Relaxed structures: GeSiCSn

One point defect at a time was put into GeSiCSn: Si-on-Ge antisite; Sn-on-Ge antisite; Sn vacancy. The perfect cell has 36 atoms. Its lattice was held, and the atoms relaxed.

GeSiCSn (P3m1), relaxed in PBE (GPAW):
{"group": "P3m1", "cell": {"a": 3.75, "c": 6.243}, "sites": [["C", "1b", "1/3", "2/3", 0.6499], ["Ge", "1c", "2/3", "1/3", 0.1082], ["Si", "1b", "1/3", "2/3", 0.9573], ["Sn", "1c", "2/3", "1/3", 0.5347]]}

A neutral Si-on-Ge antisite in GeSiCSn (P3m1), 36-atom cell, relaxed in PBE (GPAW):
{"group": "R3m", "cell": {"a": 11.249, "c": 18.73}, "sites": [["C", "9b", 0.2217, 0.1109, 0.3385], ["C", "9b", 0.2218, 0.1109, 0.006], ["C", "9b", 0.2222, 0.1111, 0.6722], ["Ge", "3a", 0, 0, 0.5195], ["Ge", "3a", 0, 0, 0.8529], ["Ge", "18c", 0.0004, 0.3336, 0.8528], ["Si", "3a", 0, 0, 0.1873], ["Si", "9b", 0.219, 0.1095, 0.2358], ["Si", "9b", 0.2218, 0.1109, 0.9034], ["Si", "9b", 0.2222, 0.1111, 0.5697], ["Sn", "3a", 0, 0, 0.0458], ["Sn", "3a", 0, 0, 0.3774], ["Sn", "3a", 0, 0, 0.7107], ["Sn", "18c", 0, 0.3331, 0.3772]]}

A neutral Sn-on-Ge antisite in GeSiCSn (P3m1), 36-atom cell, relaxed in PBE (GPAW):
{"group": "R3m", "cell": {"a": 11.249, "c": 18.73}, "sites": [["C", "9b", 0.2214, 0.4428, 0.0081], ["C", "9b", 0.2215, 0.4429, 0.6702], ["C", "9b", 0.222, 0.4439, 0.3393], ["Ge", "3a", 0, 0, 0.5201], ["Ge", "3a", 0, 0, 0.8522], ["Ge", "18c", 0.0002, 0.3337, 0.1861], ["Si", "9b", 0.2178, 0.4356, 0.9063], ["Si", "9b", 0.2215, 0.4431, 0.5682], ["Si", "9b", 0.222, 0.4441, 0.2369], ["Sn", "3a", 0, 0, 0.0367], ["Sn", "3a", 0, 0, 0.1826], ["Sn", "3a", 0, 0, 0.3781], ["Sn", "3a", 0, 0, 0.7104], ["Sn", "18c", 0.0014, 0.3336, 0.711]]}

A neutral Sn vacancy in GeSiCSn (P3m1), 36-atom cell, relaxed in PBE (GPAW):
{"group": "R3m", "cell": {"a": 11.249, "c": 18.73}, "sites": [["C", "9b", 0.2047, 0.4094, 0.6686], ["C", "9b", 0.2211, 0.1106, 0.3391], ["C", "9b", 0.2215, 0.443, 0.3407], ["Ge", "3a", 0, 0, 0.1621], ["Ge", "3a", 0, 0, 0.5205], ["Ge", "3a", 0, 0, 0.858], ["Ge", "18c", 0.0057, 0.3381, 0.8521], ["Si", "9b", 0.206, 0.103, 0.2377], ["Si", "9b", 0.2181, 0.4362, 0.5736], ["Si", "9b", 0.2219, 0.4439, 0.2396], ["Sn", "3a", 0, 0, 0.3783], ["Sn", "3a", 0, 0, 0.7128], ["Sn", "18c", 0.0013, 0.3344, 0.7107]]}
